Relaxed structures: Sb2SeTe2

Biaxial strain was applied to Sb2SeTe2 in the (0001) plane. Positive strain is tensile. The atoms and the rest of the lattice relaxed, so that the only stress is the imposed one.

Sb2SeTe2 (R-3m), -2% biaxial strain in the (0001) plane, relaxed in PBE+D3(BJ) (VASP):
{"group": "R-3m", "cell": {"a": 4.104, "c": 29.937}, "sites": [["Sb", "6c", 0, 0, 0.1065], ["Se", "3b", 0, 0, 0.5], ["Te", "6c", 0, 0, 0.2865]]}

Sb2SeTe2 (R-3m), -1% biaxial strain in the (0001) plane, relaxed in PBE+D3(BJ) (VASP):
{"group": "R-3m", "cell": {"a": 4.146, "c": 29.621}, "sites": [["Sb", "6c", 0, 0, 0.1064], ["Se", "3b", 0, 0, 0.5], ["Te", "6c", 0, 0, 0.2866]]}

Sb2SeTe2 (R-3m), +1% biaxial strain in the (0001) plane, relaxed in PBE+D3(BJ) (VASP):
{"group": "R-3m", "cell": {"a": 4.23, "c": 28.979}, "sites": [["Sb", "6c", 0, 0, 0.1064], ["Se", "3b", 0, 0, 0.5], ["Te", "6c", 0, 0, 0.2867]]}

Sb2SeTe2 (R-3m), +2% biaxial strain in the (0001) plane, relaxed in PBE+D3(BJ) (VASP):
{"group": "R-3m", "cell": {"a": 4.272, "c": 28.664}, "sites": [["Sb", "6c", 0, 0, 0.1064], ["Se", "3b", 0, 0, 0.5], ["Te", "6c", 0, 0, 0.2868]]}

Sb2SeTe2 (R-3m), +2% biaxial strain in the (0001) plane, other dimensions held, relaxed in PBE+D3(BJ) (VASP):
{"group": "R-3m", "cell": {"a": 4.272, "c": 29.305}, "sites": [["Sb", "6c", 0, 0, 0.107], ["Se", "3b", 0, 0, 0.5], ["Te", "6c", 0, 0, 0.2851]]}
